Relaxed structures: Ag8Sn3

Films of Ag8Sn3 with (100) faces were cut to different thicknesses. Each has the bulk's composition, and bare surfaces. Indices refer to the conventional cell of the ordered crystal (C2/m). On the cubic axes of the simpler crystal in which Ag and Sn aren't told apart, (100) is of the type {510}. The in-plane lattice was held at the bulk's, and all atoms relaxed.

Ag8Sn3 (C2/m), relaxed in r2SCAN:
{"group": "C2/m", "cell": {"a": 9.381, "b": 4.248, "c": 10.881, "beta": 103.85}, "sites": [["Ag", "4i", 0.0475, 0.5, 0.8188], ["Ag", "4i", 0.1357, 0.5, 0.4527], ["Ag", "4i", 0.177, 0, 0.2713], ["Ag", "4i", 0.2239, 0.5, 0.0888], ["Sn", "2a", 0, 0, 0], ["Sn", "4i", 0.1004, 0, 0.6433]]}

Ag8Sn3 (C2/m), relaxed in r2SCAN+SOC:
{"group": "C2/m", "cell": {"a": 9.376, "b": 4.245, "c": 10.877, "beta": 103.84}, "sites": [["Ag", "4i", 0.0475, 0.5, 0.8188], ["Ag", "4i", 0.1358, 0.5, 0.4527], ["Ag", "4i", 0.177, 0, 0.2713], ["Ag", "4i", 0.2239, 0.5, 0.0888], ["Sn", "2a", 0, 0, 0], ["Sn", "4i", 0.1004, 0, 0.6434]]}

The (100) surface of Ag8Sn3 (C2/m), 4.5 Å film, relaxed in r2SCAN:
11
Lattice="4.2481 0 0 0 10.883 0 0 0 17.1062" pbc="T T F"
Ag 0 8.825 6.985
Sn 2.124 3.445 7.169
Ag 0 5.308 7.547
Ag 0 1.126 7.622
Ag 2.124 7.048 7.597
Sn 2.124 9.754 8.553
Ag 2.124 1.577 9.509
Ag 0 7.499 9.484
Ag 0 3.317 9.559
Sn 2.124 5.18 9.937
Ag 0 10.684 10.121

The (100) surface of Ag8Sn3 (C2/m), 4.5 Å film, relaxed in PBEsol:
11
Lattice="4.1597 0 0 0 10.8181 0 0 0 17.1062" pbc="T T F"
Ag 0 8.867 6.922
Sn 2.08 3.272 7.285
Ag 2.08 7.045 7.422
Ag 0 5.251 7.528
Ag 0 1.09 7.746
Sn 2.08 9.696 8.553
Ag 0 7.484 9.36
Ag 0 3.322 9.578
Ag 2.08 1.528 9.685
Sn 2.08 5.301 9.822
Ag 0 10.524 10.184

The (100) surface of Ag8Sn3 (C2/m), 4.5 Å film, relaxed in r2SCAN+SOC:
11
Lattice="4.2455 0 0 0 10.8772 0 0 0 17.1062" pbc="T T F"
Ag 0 8.821 6.986
Sn 2.123 3.442 7.169
Ag 0 5.305 7.544
Ag 0 1.127 7.623
Ag 2.123 7.045 7.594
Sn 2.123 9.749 8.553
Ag 2.123 1.576 9.512
Ag 0 7.493 9.483
Ag 0 3.316 9.562
Sn 2.123 5.179 9.937
Ag 0 10.677 10.12

The (100) surface of Ag8Sn3 (C2/m), 9.1 Å film, relaxed in r2SCAN:
22
Lattice="4.2481 0 0 0 10.883 0 0 0 21.6459" pbc="T T F"
Ag 0 9.111 6.926
Ag 2.124 7.306 7.263
Sn 2.124 3.166 7.397
Ag 0 5.364 7.372
Ag 0 1.127 8.133
Sn 2.124 10.062 8.478
Ag 0 7.564 9.247
Ag 0 3.564 9.639
Sn 2.124 5.541 9.563
Ag 2.124 1.624 10.054
Ag 0 10.162 10.596
Ag 2.124 8.218 11.05
Ag 0 5.872 11.592
Ag 2.124 3.932 12.007
Sn 0 1.955 12.083
Ag 2.124 10.815 12.399
Sn 0 8.317 13.168
Ag 2.124 6.369 13.513
Sn 0 4.33 14.249
Ag 2.124 2.132 14.274
Ag 0 0.19 14.383
Ag 2.124 9.268 14.72

The (100) surface of Ag8Sn3 (C2/m), 9.1 Å film, relaxed in PBEsol:
22
Lattice="4.1597 0 0 0 10.8181 0 0 0 21.6459" pbc="T T F"
Ag 0 9.072 6.888
Ag 2.08 7.236 7.232
Sn 2.08 3.108 7.416
Ag 0 5.29 7.418
Ag 0 1.105 8.161
Sn 2.08 9.955 8.497
Ag 0 7.566 9.212
Sn 2.08 5.544 9.553
Ag 0 3.528 9.694
Ag 2.08 1.565 10.086
Ag 0 10.118 10.594
Ag 2.08 8.151 11.052
Ag 0 5.887 11.56
Ag 2.08 3.924 11.952
Sn 0 1.908 12.093
Ag 2.08 10.703 12.433
Sn 0 8.315 13.149
Ag 2.08 6.346 13.485
Ag 2.08 2.162 14.228
Sn 0 4.344 14.23
Ag 0 0.215 14.414
Ag 2.08 9.198 14.758

The (100) surface of Ag8Sn3 (C2/m), 9.1 Å film, relaxed in r2SCAN+SOC:
22
Lattice="4.2455 0 0 0 10.8772 0 0 0 21.6459" pbc="T T F"
Ag 0 9.101 6.927
Ag 2.123 7.3 7.263
Sn 2.123 3.166 7.396
Ag 0 5.361 7.372
Ag 0 1.128 8.135
Sn 2.123 10.058 8.475
Ag 0 7.561 9.248
Ag 0 3.562 9.642
Sn 2.123 5.538 9.562
Ag 2.123 1.62 10.056
Ag 0 10.156 10.596
Ag 2.123 8.213 11.05
Ag 0 5.872 11.59
Ag 2.123 3.931 12.004
Sn 0 1.955 12.084
Ag 2.123 10.808 12.398
Sn 0 8.311 13.171
Ag 2.123 6.364 13.511
Sn 0 4.326 14.25
Ag 2.123 2.132 14.274
Ag 0 0.192 14.383
Ag 2.123 9.269 14.719

The (100) surface of Ag8Sn3 (C2/m), 13.6 Å film, relaxed in r2SCAN:
33
Lattice="4.2481 0 0 0 10.883 0 0 0 26.1856" pbc="T T F"
Ag 0 9.204 6.828
Ag 2.124 7.363 7.185
Sn 2.124 3.22 7.441
Ag 0 5.388 7.397
Ag 0 1.23 8.139
Sn 2.124 10.131 8.397
Ag 0 7.676 9.15
Sn 2.124 5.633 9.544
Ag 0 3.603 9.753
Ag 2.124 1.616 10.14
Ag 0 10.262 10.527
Ag 2.124 8.273 10.997
Ag 0 6.096 11.559
Ag 2.124 4.03 11.918
Sn 0 1.859 12.153
Ag 2.124 10.71 12.626
Sn 0 8.625 13.093
Ag 2.124 6.54 13.56
Sn 0 4.508 14.032
Ag 2.124 2.337 14.267
Ag 0 0.272 14.627
Ag 2.124 8.977 15.189
Ag 0 6.988 15.659
Ag 2.124 4.751 16.046
Ag 0 2.764 16.433
Sn 2.124 0.735 16.642
Ag 0 9.574 17.036
Sn 2.124 7.119 17.789
Ag 0 5.138 18.047
Sn 2.124 3.147 18.744
Ag 0 0.979 18.788
Ag 2.124 9.887 19
Ag 0 8.047 19.358

The (100) surface of Ag8Sn3 (C2/m), 13.6 Å film, relaxed in PBEsol:
33
Lattice="4.1597 0 0 0 10.8181 0 0 0 26.1856" pbc="T T F"
Ag 0 9.16 6.852
Ag 2.08 7.304 7.224
Sn 2.08 3.159 7.471
Ag 0 5.332 7.465
Ag 0 1.204 8.185
Sn 2.08 10.044 8.456
Ag 0 7.658 9.174
Sn 2.08 5.611 9.568
Ag 0 3.574 9.79
Ag 2.08 1.593 10.171
Ag 0 10.207 10.563
Ag 2.08 8.206 11.027
Ag 0 6.061 11.562
Ag 2.08 4.003 11.923
Sn 0 1.839 12.165
Ag 2.08 10.64 12.637
Sn 0 8.574 13.093
Ag 2.08 6.507 13.549
Sn 0 4.49 14.02
Ag 2.08 2.326 14.263
Ag 0 0.268 14.623
Ag 2.08 8.941 15.159
Ag 0 6.94 15.622
Ag 2.08 4.736 16.014
Ag 0 2.755 16.395
Sn 2.08 0.718 16.617
Ag 0 9.49 17.012
Sn 2.08 7.103 17.73
Ag 0 5.126 18.001
Ag 0 0.998 18.72
Sn 2.08 3.171 18.714
Ag 2.08 9.844 18.962
Ag 0 7.987 19.334

The (100) surface of Ag8Sn3 (C2/m), 13.6 Å film, relaxed in r2SCAN+SOC:
33
Lattice="4.2455 0 0 0 10.8772 0 0 0 26.1856" pbc="T T F"
Ag 0 9.194 6.831
Ag 2.123 7.357 7.187
Sn 2.123 3.221 7.443
Ag 0 5.385 7.399
Ag 0 1.232 8.143
Sn 2.123 10.129 8.394
Ag 0 7.672 9.15
Sn 2.123 5.629 9.545
Ag 0 3.602 9.757
Ag 2.123 1.615 10.143
Ag 0 10.257 10.526
Ag 2.123 8.27 10.996
Ag 0 6.094 11.559
Ag 2.123 4.029 11.919
Sn 0 1.858 12.155
Ag 2.123 10.703 12.626
Sn 0 8.621 13.093
Ag 2.123 6.538 13.559
Sn 0 4.506 14.031
Ag 2.123 2.335 14.267
Ag 0 0.27 14.627
Ag 2.123 8.971 15.19
Ag 0 6.984 15.66
Ag 2.123 4.749 16.042
Ag 0 2.762 16.428
Sn 2.123 0.734 16.641
Ag 0 9.569 17.036
Sn 2.123 7.112 17.792
Ag 0 5.132 18.042
Sn 2.123 3.143 18.743
Ag 0 0.979 18.787
Ag 2.123 9.884 18.999
Ag 0 8.048 19.355
